Relaxed structures: Mg4In3Ga2

One point defect at a time was put into Mg4In3Ga2: In-on-Mg antisite (next to 1 Ga, 7 In and 4 Mg); Mg-on-In antisite (next to 4 In and 8 Mg); In vacancy (next to 3 Ga, 2 In and 7 Mg). The perfect cell has 36 atoms. Its lattice was held, and the atoms relaxed.

Mg4In3Ga2 (C2/m), relaxed in PBEsol:
{"group": "C2/m", "cell": {"a": 9.656, "b": 4.437, "c": 9.376, "beta": 107.99}, "sites": [["Ga", "4i", 0.1526, 0.5, 0.5544], ["In", "2a", 0, 0, 0], ["In", "4i", 0.182, 0.5, 0.2367], ["Mg", "4i", 0.0189, 0, 0.3448], ["Mg", "4i", 0.1613, 0.5, 0.8844]]}

A neutral In-on-Mg antisite (next to 1 Ga, 7 In and 4 Mg) in Mg4In3Ga2 (C2/m), 36-atom cell, relaxed in r2SCAN:
36
Lattice="0 -8.9371 0 9.6099 0 0.7305 -3.6822 4.4686 8.7011" pbc="T T T"
In 0.011 -4.469 0.003
In 9.554 0 0.731
Mg 2.838 -4.469 1.241
In 2.861 0 1.232
Mg 7.646 -6.688 1.618
Mg 7.646 -2.249 1.618
In 0.857 -6.66 2.247
In 0.857 -2.278 2.247
In 5.685 -4.469 2.57
In 5.767 0 2.618
Mg -1.092 -4.469 3.068
Mg -1.025 0 3.053
Mg 3.748 -6.723 3.37
Mg 3.748 -2.214 3.37
Ga 1.786 -4.469 4.087
Ga 1.714 0 4.127
Ga 6.561 -6.687 4.471
Ga 6.561 -2.251 4.471
Ga -0.657 -2.222 5.002
Ga -0.657 2.222 5.002
Ga 4.189 -4.469 5.32
Ga 4.167 0 5.307
Mg 2.187 -2.225 6.01
Mg 2.187 2.225 6.01
Mg 6.97 -4.469 6.425
Mg 6.973 0 6.409
In 0.25 -4.469 6.76
In 0.222 0 6.871
In 5.034 -2.239 7.214
In 5.034 2.239 7.214
Mg -1.718 -2.256 7.844
Mg -1.718 2.256 7.844
Mg 3.139 0 8.145
Mg 3.055 -4.469 8.172
In 1.159 -2.19 9.038
In 1.159 2.19 9.038

A neutral In-on-Mg antisite (next to 1 Ga, 7 In and 4 Mg) in Mg4In3Ga2 (C2/m), 36-atom cell, relaxed in PBEsol:
36
Lattice="0 -8.8748 0 9.6227 0 0.7971 -3.6228 4.4374 8.6482" pbc="T T T"
In 9.567 0 0.797
Mg 2.841 -4.437 1.263
In 2.858 0 1.259
Mg 7.655 -6.638 1.671
Mg 7.655 -2.237 1.671
In 0.861 -6.614 2.222
In 0.861 -2.26 2.222
In 5.695 -4.437 2.588
In 5.774 0 2.624
Mg -1.102 -4.437 3.031
Mg -1.04 0 3.012
Mg 3.743 -6.678 3.371
Mg 3.743 -2.197 3.371
Ga 1.762 -4.437 4.117
Ga 1.689 0 4.159
Ga 6.54 -6.643 4.536
Ga 6.54 -2.231 4.536
Ga -0.562 -2.209 4.945
Ga -0.562 2.209 4.945
Ga 4.284 -4.437 5.306
Ga 4.263 0 5.297
Mg 2.264 -2.211 6.026
Mg 2.264 2.211 6.026
Mg 7.058 -4.437 6.473
Mg 7.058 0 6.453
In 0.312 -4.437 6.779
In 0.282 0 6.868
In 5.104 -2.223 7.248
In 5.104 2.223 7.248
Mg -1.654 -2.24 7.802
Mg -1.654 2.24 7.802
Mg 3.203 0 8.143
Mg 3.13 -4.437 8.167
In -3.612 0 8.647
In 1.227 -2.179 9.02
In 1.227 2.179 9.02

A neutral Mg-on-In antisite (next to 4 In and 8 Mg) in Mg4In3Ga2 (C2/m), 36-atom cell, relaxed in r2SCAN:
{"group": "C2/m", "cell": {"a": 18.896, "b": 8.937, "c": 9.638, "beta": 108.59}, "sites": [["Ga", "4i", 0.2179, 0.5, 0.3437], ["Ga", "4i", 0.2219, 0, 0.3562], ["Ga", "8j", 0.2234, 0.2497, 0.8498], ["In", "2b", 0, 0.5, 0], ["In", "4h", 0, 0.2552, 0.5], ["In", "4i", 0.1196, 0.5, 0.6833], ["In", "4i", 0.1203, 0, 0.6841], ["In", "8j", 0.1141, 0.2421, 0.1778], ["Mg", "2a", 0, 0, 0], ["Mg", "4i", 0.0558, 0, 0.3435], ["Mg", "4i", 0.0585, 0.5, 0.3369], ["Mg", "4i", 0.1718, 0.5, 0.0226], ["Mg", "4i", 0.174, 0, 0.0214], ["Mg", "8j", 0.0588, 0.2507, 0.8362], ["Mg", "8j", 0.1729, 0.2497, 0.5201]]}

A neutral Mg-on-In antisite (next to 4 In and 8 Mg) in Mg4In3Ga2 (C2/m), 36-atom cell, relaxed in PBEsol:
{"group": "C2/m", "cell": {"a": 18.753, "b": 8.875, "c": 9.656, "beta": 107.99}, "sites": [["Ga", "4i", 0.2198, 0.5, 0.3413], ["Ga", "4i", 0.2231, 0, 0.3511], ["Ga", "8j", 0.2251, 0.2499, 0.846], ["In", "2b", 0, 0.5, 0], ["In", "4h", 0, 0.2547, 0.5], ["In", "4i", 0.1195, 0.5, 0.6819], ["In", "4i", 0.1198, 0, 0.6816], ["In", "8j", 0.1137, 0.2424, 0.1759], ["Mg", "2a", 0, 0, 0], ["Mg", "4i", 0.0559, 0, 0.3421], ["Mg", "4i", 0.0587, 0.5, 0.3361], ["Mg", "4i", 0.1713, 0.5, 0.0195], ["Mg", "4i", 0.1734, 0, 0.017], ["Mg", "8j", 0.0592, 0.2506, 0.8357], ["Mg", "8j", 0.1722, 0.2497, 0.516]]}

A neutral In vacancy (next to 3 Ga, 2 In and 7 Mg) in Mg4In3Ga2 (C2/m), 36-atom cell, relaxed in r2SCAN:
35
Lattice="0 -8.9371 0 9.6099 0 0.7305 -3.6822 4.4686 8.7011" pbc="T T T"
In 4.812 -6.644 0.433
In 4.812 -2.293 0.433
Mg 2.891 -4.469 1.323
Mg 2.85 0 1.285
Mg 7.688 -6.69 1.567
Mg 7.688 -2.247 1.567
In 0.931 -6.715 2.138
In 0.931 -2.222 2.138
In 5.673 0 2.543
In 5.711 -4.469 2.731
Mg -1.109 0 2.898
Mg -0.988 -4.469 3.027
Mg 3.745 -6.733 3.507
Mg 3.745 -2.204 3.507
Ga 1.656 -4.469 4.125
Ga 1.479 0 4.164
Ga 6.677 -6.688 4.446
Ga 6.677 -2.25 4.446
Ga -0.544 -2.117 4.941
Ga -0.544 2.117 4.941
Ga 3.987 -4.469 5.396
Ga 3.914 0 5.415
Mg 2.034 -2.121 6.151
Mg 2.034 2.121 6.151
Mg 6.972 0 6.302
Mg 7.026 -4.469 6.364
In 0.248 -4.469 6.899
In 5.024 -2.245 7.114
In 5.024 2.245 7.114
Mg -1.578 -2.145 7.731
Mg -1.578 2.145 7.731
Mg 3.083 -4.469 8.208
Mg 3.088 0 8.258
In -3.597 -4.469 8.589
In -3.599 0 8.608

A neutral In vacancy (next to 3 Ga, 2 In and 7 Mg) in Mg4In3Ga2 (C2/m), 36-atom cell, relaxed in PBEsol:
35
Lattice="0 -8.8748 0 9.6227 0 0.7971 -3.6228 4.4374 8.6482" pbc="T T T"
In 4.822 -6.598 0.454
In 4.822 -2.277 0.454
Mg 2.884 -4.437 1.327
Mg 2.852 0 1.286
Mg 7.684 -6.65 1.634
Mg 7.684 -2.225 1.634
In 0.923 -6.664 2.149
In 0.923 -2.21 2.149
In 5.679 0 2.564
In 5.728 -4.437 2.728
Mg -1.112 0 2.893
Mg -0.993 -4.437 3.018
Mg 3.732 -6.677 3.486
Mg 3.732 -2.198 3.486
Ga 1.703 -4.437 4.154
Ga 1.532 0 4.151
Ga 6.622 -6.648 4.511
Ga 6.622 -2.227 4.511
Ga -0.506 -2.12 4.899
Ga -0.506 2.12 4.899
Ga 4.13 -4.437 5.382
Ga 4.122 0 5.371
Mg 2.095 -2.064 6.137
Mg 2.095 2.064 6.137
Mg 7.097 -4.437 6.423
Mg 7.082 0 6.382
In 0.313 -4.437 6.86
In 5.087 -2.227 7.173
In 5.087 2.227 7.173
Mg -1.513 -2.122 7.703
Mg -1.513 2.122 7.703
Mg 3.14 -4.437 8.179
Mg 3.164 0 8.243
In -3.549 -4.437 8.559
In -3.559 0 8.582
